Relaxed structures: MgHgS2

A uniaxial stress strained MgHgS2 along [1-100]. Positive strain is tensile. Indices refer to the conventional cell of the ordered crystal (P3m1). The atoms and the rest of the lattice relaxed, so that the only stress is the imposed one.

MgHgS2 (P3m1), relaxed in HSE06:
{"group": "P3m1", "cell": {"a": 4.113, "c": 13.282}, "sites": [["Hg", "1a", 0, 0, 0.2574], ["Hg", "1c", "2/3", "1/3", 0.9956], ["Mg", "1a", 0, 0, 0.7421], ["Mg", "1c", "2/3", "1/3", 0.5036], ["S", "1a", 0, 0, 0.4506], ["S", "1a", 0, 0, 0.9277], ["S", "1c", "2/3", "1/3", 0.1887], ["S", "1c", "2/3", "1/3", 0.6882]]}

MgHgS2 (P3m1), relaxed in r2SCAN+D3(BJ):
{"group": "P3m1", "cell": {"a": 4.089, "c": 13.247}, "sites": [["Hg", "1a", 0, 0, 0.2583], ["Hg", "1c", "2/3", "1/3", 0.9961], ["Mg", "1a", 0, 0, 0.7417], ["Mg", "1c", "2/3", "1/3", 0.5038], ["S", "1a", 0, 0, 0.4513], ["S", "1a", 0, 0, 0.9265], ["S", "1c", "2/3", "1/3", 0.1883], ["S", "1c", "2/3", "1/3", 0.688]]}

MgHgS2 (P3m1), +0.75% uniaxial strain along [1-100], relaxed in HSE06:
{"group": "Cm", "cell": {"a": 7.178, "b": 4.1, "c": 13.256, "beta": 90.01}, "sites": [["Hg", "2a", 0.0004, 0, 0.7429], ["Hg", "2a", 0.3328, 0, 0.0047], ["Mg", "2a", 0, 0, 0.2581], ["Mg", "2a", 0.3334, 0, 0.4966], ["S", "2a", 0.0015, 0, 0.5491], ["S", "2a", 0.0015, 0, 0.072], ["S", "2a", 0.3318, 0, 0.811], ["S", "2a", 0.332, 0, 0.3115]]}

MgHgS2 (P3m1), +0.75% uniaxial strain along [1-100], relaxed in PBEsol:
{"group": "Cm", "cell": {"a": 7.15, "b": 4.083, "c": 13.154, "beta": 90.01}, "sites": [["Hg", "2a", 0.0003, 0, 0.7435], ["Hg", "2a", 0.3328, 0, 0.0046], ["Mg", "2a", 0, 0, 0.2581], ["Mg", "2a", 0.3334, 0, 0.4975], ["S", "2a", 0.0015, 0, 0.0707], ["S", "2a", 0.0016, 0, 0.5495], ["S", "2a", 0.3317, 0, 0.8109], ["S", "2a", 0.3319, 0, 0.3112]]}

MgHgS2 (P3m1), +0.75% uniaxial strain along [1-100], relaxed in r2SCAN:
{"group": "Cm", "cell": {"a": 7.174, "b": 4.096, "c": 13.286, "beta": 90.01}, "sites": [["Hg", "2a", 0.0004, 0, 0.7424], ["Hg", "2a", 0.3328, 0, 0.0044], ["Mg", "2a", 0.0001, 0, 0.2583], ["Mg", "2a", 0.3333, 0, 0.4964], ["S", "2a", 0.0015, 0, 0.5486], ["S", "2a", 0.0015, 0, 0.0729], ["S", "2a", 0.3317, 0, 0.8113], ["S", "2a", 0.332, 0, 0.3117]]}

MgHgS2 (P3m1), +0.75% uniaxial strain along [1-100], relaxed in r2SCAN+D3(BJ):
{"group": "Cm", "cell": {"a": 7.135, "b": 4.074, "c": 13.221, "beta": 90.01}, "sites": [["Hg", "2a", 0.0005, 0, 0.742], ["Hg", "2a", 0.3327, 0, 0.0043], ["Mg", "2a", 0, 0, 0.2586], ["Mg", "2a", 0.3333, 0, 0.4964], ["S", "2a", 0.0015, 0, 0.5484], ["S", "2a", 0.0016, 0, 0.0732], ["S", "2a", 0.3317, 0, 0.8114], ["S", "2a", 0.3319, 0, 0.3117]]}

MgHgS2 (P3m1), +1.5% uniaxial strain along [1-100], relaxed in HSE06:
{"group": "Cm", "cell": {"a": 7.232, "b": 4.086, "c": 13.23, "beta": 90.02}, "sites": [["Hg", "2a", 0.0007, 0, 0.7432], ["Hg", "2a", 0.3323, 0, 0.0051], ["Mg", "2a", 0.0001, 0, 0.2583], ["Mg", "2a", 0.3334, 0, 0.4967], ["S", "2a", 0.0028, 0, 0.5488], ["S", "2a", 0.0028, 0, 0.0718], ["S", "2a", 0.3304, 0, 0.8108], ["S", "2a", 0.3308, 0, 0.3113]]}

MgHgS2 (P3m1), +1.5% uniaxial strain along [1-100], relaxed in PBEsol:
{"group": "Cm", "cell": {"a": 7.203, "b": 4.068, "c": 13.126, "beta": 90.02}, "sites": [["Hg", "2a", 0.0006, 0, 0.7438], ["Hg", "2a", 0.3323, 0, 0.005], ["Mg", "2a", 0, 0, 0.2584], ["Mg", "2a", 0.3335, 0, 0.4976], ["S", "2a", 0.003, 0, 0.0705], ["S", "2a", 0.0031, 0, 0.5492], ["S", "2a", 0.3302, 0, 0.8106], ["S", "2a", 0.3305, 0, 0.3109]]}

MgHgS2 (P3m1), +1.5% uniaxial strain along [1-100], relaxed in r2SCAN:
{"group": "Cm", "cell": {"a": 7.227, "b": 4.082, "c": 13.259, "beta": 90.02}, "sites": [["Hg", "2a", 0.0009, 0, 0.7427], ["Hg", "2a", 0.3321, 0, 0.0047], ["Mg", "2a", 0.0002, 0, 0.2585], ["Mg", "2a", 0.3334, 0, 0.4965], ["S", "2a", 0.0029, 0, 0.5484], ["S", "2a", 0.0029, 0, 0.0726], ["S", "2a", 0.3302, 0, 0.8111], ["S", "2a", 0.3308, 0, 0.3115]]}

MgHgS2 (P3m1), +1.5% uniaxial strain along [1-100], relaxed in r2SCAN+D3(BJ):
{"group": "Cm", "cell": {"a": 7.188, "b": 4.06, "c": 13.193, "beta": 90.02}, "sites": [["Hg", "2a", 0.001, 0, 0.7423], ["Hg", "2a", 0.3321, 0, 0.0047], ["Mg", "2a", 0.0001, 0, 0.2588], ["Mg", "2a", 0.3333, 0, 0.4965], ["S", "2a", 0.003, 0, 0.5481], ["S", "2a", 0.003, 0, 0.073], ["S", "2a", 0.3302, 0, 0.8112], ["S", "2a", 0.3306, 0, 0.3114]]}

MgHgS2 (P3m1), +2.25% uniaxial strain along [1-100], relaxed in HSE06:
{"group": "Cm", "cell": {"a": 7.285, "b": 4.073, "c": 13.202, "beta": 90.02}, "sites": [["Hg", "2a", 0.0011, 0, 0.7435], ["Hg", "2a", 0.3318, 0, 0.0054], ["Mg", "2a", 0.0002, 0, 0.2586], ["Mg", "2a", 0.3335, 0, 0.4969], ["S", "2a", 0.0041, 0, 0.5485], ["S", "2a", 0.0041, 0, 0.0716], ["S", "2a", 0.329, 0, 0.8105], ["S", "2a", 0.3296, 0, 0.311]]}

MgHgS2 (P3m1), +2.25% uniaxial strain along [1-100], relaxed in PBEsol:
{"group": "Cm", "cell": {"a": 7.256, "b": 4.054, "c": 13.098, "beta": 90.03}, "sites": [["Hg", "2a", 0.001, 0, 0.7441], ["Hg", "2a", 0.3319, 0, 0.0053], ["Mg", "2a", 0, 0, 0.2586], ["Mg", "2a", 0.3336, 0, 0.4978], ["S", "2a", 0.0044, 0, 0.0703], ["S", "2a", 0.0046, 0, 0.5489], ["S", "2a", 0.3287, 0, 0.8104], ["S", "2a", 0.3292, 0, 0.3107]]}

MgHgS2 (P3m1), +2.25% uniaxial strain along [1-100], relaxed in r2SCAN:
{"group": "Cm", "cell": {"a": 7.281, "b": 4.069, "c": 13.231, "beta": 90.02}, "sites": [["Hg", "2a", 0.0013, 0, 0.743], ["Hg", "2a", 0.3315, 0, 0.0051], ["Mg", "2a", 0.0003, 0, 0.2588], ["Mg", "2a", 0.3334, 0, 0.4967], ["S", "2a", 0.0042, 0, 0.5481], ["S", "2a", 0.0043, 0, 0.0724], ["S", "2a", 0.3288, 0, 0.8108], ["S", "2a", 0.3296, 0, 0.3112]]}

MgHgS2 (P3m1), +2.25% uniaxial strain along [1-100], relaxed in r2SCAN+D3(BJ):
{"group": "Cm", "cell": {"a": 7.242, "b": 4.046, "c": 13.163, "beta": 90.03}, "sites": [["Hg", "2a", 0.0015, 0, 0.7427], ["Hg", "2a", 0.3315, 0, 0.0051], ["Mg", "2a", 0.0002, 0, 0.2591], ["Mg", "2a", 0.3333, 0, 0.4967], ["S", "2a", 0.0043, 0, 0.5478], ["S", "2a", 0.0044, 0, 0.0727], ["S", "2a", 0.3288, 0, 0.8109], ["S", "2a", 0.3293, 0, 0.3112]]}

MgHgS2 (P3m1), +2.25% uniaxial strain along [1-100], other dimensions held, relaxed in HSE06:
{"group": "Cm", "cell": {"a": 7.285, "b": 4.114, "c": 13.281, "beta": 90.0}, "sites": [["Hg", "2a", 0.0006, 0, 0.7437], ["Hg", "2a", 0.3324, 0, 0.0053], ["Mg", "2a", 0.0001, 0, 0.2582], ["Mg", "2a", 0.3335, 0, 0.4968], ["S", "2a", 0.0028, 0, 0.5489], ["S", "2a", 0.0028, 0, 0.0713], ["S", "2a", 0.3302, 0, 0.8106], ["S", "2a", 0.3309, 0, 0.3112]]}

MgHgS2 (P3m1), +2.25% uniaxial strain along [1-100], other dimensions held, relaxed in PBEsol:
{"group": "Cm", "cell": {"a": 7.256, "b": 4.097, "c": 13.181, "beta": 90.0}, "sites": [["Hg", "2a", 0.0004, 0, 0.7443], ["Hg", "2a", 0.3325, 0, 0.0052], ["Mg", "2a", 0.0002, 0, 0.2582], ["Mg", "2a", 0.3335, 0, 0.4978], ["S", "2a", 0.003, 0, 0.0699], ["S", "2a", 0.0031, 0, 0.5494], ["S", "2a", 0.33, 0, 0.8104], ["S", "2a", 0.3307, 0, 0.3108]]}

MgHgS2 (P3m1), +2.25% uniaxial strain along [1-100], other dimensions held, relaxed in r2SCAN:
{"group": "Cm", "cell": {"a": 7.281, "b": 4.111, "c": 13.313, "beta": 90.0}, "sites": [["Hg", "2a", 0.0008, 0, 0.7432], ["Hg", "2a", 0.3322, 0, 0.005], ["Mg", "2a", 0.0002, 0, 0.2584], ["Mg", "2a", 0.3334, 0, 0.4967], ["S", "2a", 0.0028, 0, 0.5485], ["S", "2a", 0.0029, 0, 0.0721], ["S", "2a", 0.3301, 0, 0.8109], ["S", "2a", 0.3309, 0, 0.3113]]}

MgHgS2 (P3m1), +2.25% uniaxial strain along [1-100], other dimensions held, relaxed in r2SCAN+D3(BJ):
{"group": "Cm", "cell": {"a": 7.242, "b": 4.089, "c": 13.246, "beta": 90.0}, "sites": [["Hg", "2a", 0.0009, 0, 0.7429], ["Hg", "2a", 0.3322, 0, 0.0049], ["Mg", "2a", 0.0002, 0, 0.2587], ["Mg", "2a", 0.3333, 0, 0.4967], ["S", "2a", 0.0029, 0, 0.5482], ["S", "2a", 0.003, 0, 0.0724], ["S", "2a", 0.3302, 0, 0.8109], ["S", "2a", 0.3307, 0, 0.3113]]}
